Computed properties of AuPd2Zn (P4/mmm)

AuPd2Zn was built from AuCu2Zn (P4/mmm) by replacing Cu by Pd. Relaxed with PBEsol (GPAW) in place of PBEsol (our DFT code), this cell has proportions that differ by 4%, so its geometry is uncertain.

Structure relaxed by r2SCAN in our DFT code. Relaxed separately: the hybrid HSE06 (our DFT code).

Computing times, on virtual CPUs of a shared AMD EPYC server
Method | k-points | One run
r2SCAN (our DFT code) | 9×9×10 | 24 s on 1 CPU
rMS-RPBEl (VASP) | 9×9×10 | not given
r2SCAN+SOC (our DFT code) | 9×9×10 | 46 s on 1 CPU
HSE06 (our DFT code) | 7×7×8 | 41 s on 2 CPUs
HISS (our DFT code) | 7×7×8 | 42 s on 2 CPUs
One run is the wall time to compute the 4-atom cell from scratch, at fixed geometry with those k-points, plus any analysis of its bands, orbitals and charges, which differs between methods.

The plasma energy is the unscreened one, from the bands' slopes on the Fermi surface, which was sampled on a fine grid of its own, and not on the k-mesh. It is not the plasmon's energy, which is shifted by transitions between bands. Among metals that have been measured, Drude fits to optical data mostly come within 10% of such values for simple and noble metals. They are up to about 40% lower for transition metals and their compounds, and lower still for strongly correlated ones. The mean over directions is a root mean square. Spin-orbit coupling can matter with Au: in tests on metals with 5d elements, it lowered the plasma energy by 5% typically and 17% at most. The product ρλ of resistivity and mean free path follows from the Fermi surface alone, which was sampled on a fine grid of its own, and not on the k-mesh. It assumes one mean free path λ for all electrons, and gives neither ρ nor λ by itself. The smaller it is, the less resistivity a thin film's or wire's surfaces add. As a guide to real films it is rough: among metals that have been measured, fits to resistivity against thickness match it for some, and are larger for most, at times tenfold. The mean over directions is a harmonic one. Spin-orbit coupling can matter with Au: in tests on W and Pt, it raised ρλ by 10 to 25%. HSE06 tends to make a metal's bands too wide and its moments too large, so a GGA is often nearer to measurement.

The crystal is tetragonal (P4/mmm). Its primitive cell in extended XYZ format, in Å:
4
Lattice="4.1098 0 0 0 4.1098 0 0 0 3.6095" pbc="T T T"
Pd 0 2.055 1.805
Pd 2.055 0 1.805
Zn 2.055 2.055 0
Au 0 0 0

At 0 K, PBEsol in our DFT code finds an imaginary vibration in a supercell of 256 atoms, which may only come from too few k-points, though PBEsol in the program GPAW finds no imaginary vibration at the zone centre.

Property | Method and value
Formation energy (eV/atom) | r2SCAN gives −0.357, HSE06 gives −0.459
Volume per atom (Å³) | r2SCAN gives 15.24, HSE06 gives 15.40
Drude plasma energy (mean over directions), in eV | r2SCAN gives 6.10
Resistivity times mean free path, ρλ (mean over directions), in 10⁻¹⁶ Ω m² | r2SCAN gives 12.52

It has no band gap in r2SCAN. It has none in HSE06 or HISS either.